Relaxed structures: B4PAs2Sb

One point defect at a time was put into B4PAs2Sb: P vacancy; As vacancy (site 1 of 2); As-on-Sb antisite. The perfect cell has 32 atoms. Its lattice was held, and the atoms relaxed.

A neutral P vacancy in B4PAs2Sb (Pmm2), 32-atom cell, spin-polarized, relaxed in r2SCAN:
{"group": "Fmm2", "cell": {"a": 6.835, "b": 13.66, "c": 19.433}, "sites": [["As", "4a", 0, 0, 0.2442], ["As", "4a", 0, 0, 0.746], ["As", "8c", 0, 0.2493, 0.2451], ["As", "16e", 0.2484, 0.125, 0.6218], ["B", "8b", 0.25, 0.25, 0.1843], ["B", "8b", 0.25, 0.25, 0.4503], ["B", "8c", 0, 0.1237, 0.3056], ["B", "8c", 0, 0.1238, 0.0612], ["B", "8c", 0, 0.1269, 0.8052], ["B", "8c", 0, 0.1431, 0.5659], ["B", "8d", 0.2112, 0, 0.9437], ["B", "8d", 0.2471, 0, 0.6833], ["P", "4a", 0, 0, 0.0073], ["P", "8c", 0, 0.2467, 0.0048], ["Sb", "16e", 0.2498, 0.1255, 0.378]]}

A neutral P vacancy in B4PAs2Sb (Pmm2), 32-atom cell, spin-polarized, relaxed in PBEsol:
{"group": "Fmm2", "cell": {"a": 6.808, "b": 13.604, "c": 19.351}, "sites": [["As", "4a", 0, 0, 0.2443], ["As", "4a", 0, 0, 0.746], ["As", "8c", 0, 0.2489, 0.2449], ["As", "16e", 0.2489, 0.1247, 0.6216], ["B", "8b", 0.25, 0.25, 0.184], ["B", "8b", 0.25, 0.25, 0.45], ["B", "8c", 0, 0.1237, 0.3057], ["B", "8c", 0, 0.1242, 0.0611], ["B", "8c", 0, 0.1271, 0.8049], ["B", "8c", 0, 0.1425, 0.5659], ["B", "8d", 0.214, 0, 0.9453], ["B", "8d", 0.2475, 0, 0.6833], ["P", "4a", 0, 0, 0.0074], ["P", "8c", 0, 0.2474, 0.004], ["Sb", "16e", 0.2495, 0.1249, 0.8781]]}

A neutral As vacancy (site 1 of 2) in B4PAs2Sb (Pmm2), 32-atom cell, relaxed in r2SCAN:
{"group": "Fmm2", "cell": {"a": 6.835, "b": 13.66, "c": 19.433}, "sites": [["As", "4a", 0, 0, 0.2481], ["As", "8c", 0, 0.2476, 0.7449], ["As", "16e", 0.2496, 0.1249, 0.1237], ["B", "8b", 0.25, 0.25, 0.1842], ["B", "8b", 0.25, 0.25, 0.4501], ["B", "8c", 0, 0.1239, 0.5616], ["B", "8c", 0, 0.1259, 0.0606], ["B", "8c", 0, 0.1267, 0.306], ["B", "8c", 0, 0.1305, 0.8083], ["B", "8d", 0.2188, 0, 0.1791], ["B", "8d", 0.25, 0, 0.9497], ["P", "4a", 0, 0, 0.0048], ["P", "4a", 0, 0, 0.5047], ["P", "8c", 0, 0.249, 0.5045], ["Sb", "16e", 0.2489, 0.1246, 0.8762]]}

A neutral As vacancy (site 1 of 2) in B4PAs2Sb (Pmm2), 32-atom cell, relaxed in PBEsol:
{"group": "Fmm2", "cell": {"a": 6.808, "b": 13.604, "c": 19.351}, "sites": [["As", "4a", 0, 0, 0.2484], ["As", "8c", 0, 0.247, 0.7447], ["As", "16e", 0.2498, 0.1248, 0.1237], ["B", "8b", 0.25, 0.25, 0.184], ["B", "8b", 0.25, 0.25, 0.4503], ["B", "8c", 0, 0.124, 0.5614], ["B", "8c", 0, 0.1257, 0.0605], ["B", "8c", 0, 0.1272, 0.306], ["B", "8c", 0, 0.1276, 0.807], ["B", "8d", 0.2217, 0, 0.1799], ["B", "8d", 0.2498, 0, 0.4501], ["P", "4a", 0, 0, 0.0049], ["P", "4a", 0, 0, 0.5048], ["P", "8c", 0, 0.2489, 0.5045], ["Sb", "16e", 0.2485, 0.1244, 0.8763]]}

A neutral As-on-Sb antisite in B4PAs2Sb (Pmm2), 32-atom cell, relaxed in r2SCAN:
{"group": "Fmm2", "cell": {"a": 6.835, "b": 13.66, "c": 19.433}, "sites": [["As", "4a", 0, 0, 0.2525], ["As", "4a", 0, 0, 0.4978], ["As", "4a", 0, 0, 0.9977], ["As", "8c", 0, 0.25, 0.9978], ["As", "16e", 0.2474, 0.1241, 0.1216], ["B", "8b", 0.25, 0.25, 0.1804], ["B", "8b", 0.25, 0.25, 0.4349], ["B", "8c", 0, 0.1186, 0.3203], ["B", "8c", 0, 0.1236, 0.5601], ["B", "8c", 0, 0.1248, 0.0591], ["B", "8c", 0, 0.1257, 0.8245], ["B", "8d", 0.2378, 0, 0.1851], ["B", "8d", 0.2498, 0, 0.9357], ["P", "16e", 0.2493, 0.1238, 0.3784], ["Sb", "4a", 0, 0, 0.7528], ["Sb", "8c", 0, 0.2485, 0.2518]]}

A neutral As-on-Sb antisite in B4PAs2Sb (Pmm2), 32-atom cell, relaxed in PBEsol:
{"group": "Fmm2", "cell": {"a": 6.808, "b": 13.604, "c": 19.351}, "sites": [["As", "4a", 0, 0, 0.2527], ["As", "4a", 0, 0, 0.4977], ["As", "4a", 0, 0, 0.9975], ["As", "8c", 0, 0.25, 0.9977], ["As", "16e", 0.2474, 0.1241, 0.1215], ["B", "8b", 0.25, 0.25, 0.1804], ["B", "8b", 0.25, 0.25, 0.4347], ["B", "8c", 0, 0.1185, 0.3207], ["B", "8c", 0, 0.1236, 0.5601], ["B", "8c", 0, 0.1248, 0.059], ["B", "8c", 0, 0.1257, 0.8248], ["B", "8d", 0.2375, 0, 0.1851], ["B", "8d", 0.2499, 0, 0.9355], ["P", "16e", 0.2492, 0.1238, 0.3784], ["Sb", "4a", 0, 0, 0.7528], ["Sb", "8c", 0, 0.2485, 0.2519]]}
